Monoclinic Ta2GeSn3 from first principles

This crystal was modelled from W2GeSi3 (Cm; itself made from WSi2 by substitution) by replacing Si by Sn, then replacing W by Ta.

Structure relaxed by r2SCAN in the program VASP. Relaxed separately: PBEsol (VASP) and the machine-learned potential PET-OMat-S.

Computing times, on virtual CPUs of a shared Intel Xeon server
Method | k-points | One run
r2SCAN (VASP) | 11×11×6 | not given
r2SCAN (GPAW) | 11×11×6 | 6.9 min on 8 CPUs
PBEsol (VASP) | 11×11×6 | not given
rSCAN (GPAW) | 11×11×6 | 6.9 min on 8 CPUs
PET-OMat-S | n/a | under 1 s on 1 CPU
One run is the wall time to compute the 6-atom cell from scratch, at fixed geometry with those k-points, plus any analysis of its bands, orbitals and charges, which differs between methods.

The density of states is a broadened average over interpolated bands, and can be 20% or more from the value at the Fermi level itself.

Property | Method and value
Formation energy (eV/atom) | r2SCAN gives 0.080, PBEsol gives −0.049, PET-OMat-S gives 0.063
Volume per atom (Å³) | r2SCAN gives 19.58, PBEsol gives 19.22, PET-OMat-S gives 20.11
Bulk modulus (GPa) | PET-OMat-S gives 108
Density of states within 0.4 eV of E_F (states/eV per atom) | r2SCAN gives 0.32, PBEsol gives 0.35

It has no band gap in r2SCAN, and the states at the Fermi level are mainly Ta d. Local-orbital BLYP in the program SIESTA disagrees on the formation energy, giving 0.358 eV/atom.

At 0 K, PET-OMat-S finds no imaginary vibration in a supercell of 48 atoms. In r2SCAN it is unstable against its elements.

The crystal is monoclinic (Cm). Its primitive cell in fractional coordinates:
a, b, c = 5.242, 5.242, 7.179 Å; α, β, γ = 109.93°, 109.93°, 39.7°
Sn 0.6664 0.6664 0.3214
Sn 0.3371 0.3371 0.6677
Sn 0.6618 0.6618 0.843
Ge 0.355 0.355 0.1787
Ta 0.9865 0.9865 0.0049
Ta 0.9931 0.9931 0.4843